Relaxed structures: Hf3ZrO8

Biaxial strain was applied to Hf3ZrO8 in the (001) plane. Positive strain is tensile. The atoms and the rest of the lattice relaxed, so that the only stress is the imposed one.

Hf3ZrO8 (P-42m), -0.5% biaxial strain in the (001) plane, relaxed in PBEsol (VASP) (doubtful):
{"group": "P-42m", "cell": {"a": 5.011, "c": 5.154}, "sites": [["Hf", "1d", 0.5, 0.5, 0], ["Hf", "2f", 0, 0.5, 0.5], ["O", "4n", 0.2483, 0.2483, 0.2981], ["O", "4n", 0.2527, 0.2527, 0.7958], ["Zr", "1a", 0, 0, 0]]}

Hf3ZrO8 (P-42m), +0.5% biaxial strain in the (001) plane, relaxed in PBEsol (VASP) (doubtful):
{"group": "P-42m", "cell": {"a": 5.061, "c": 5.131}, "sites": [["Hf", "1d", 0.5, 0.5, 0], ["Hf", "2f", 0, 0.5, 0.5], ["O", "4n", 0.2477, 0.2477, 0.2993], ["O", "4n", 0.253, 0.253, 0.7971], ["Zr", "1a", 0, 0, 0]]}

Hf3ZrO8 (P-42m), +1% biaxial strain in the (001) plane, other dimensions held, relaxed in PBEsol (VASP) (doubtful):
{"group": "P-42m", "cell": {"a": 5.086, "c": 5.143}, "sites": [["Hf", "1d", 0.5, 0.5, 0], ["Hf", "2f", 0, 0.5, 0.5], ["O", "4n", 0.2477, 0.2477, 0.3014], ["O", "4n", 0.253, 0.253, 0.7991], ["Zr", "1a", 0, 0, 0]]}
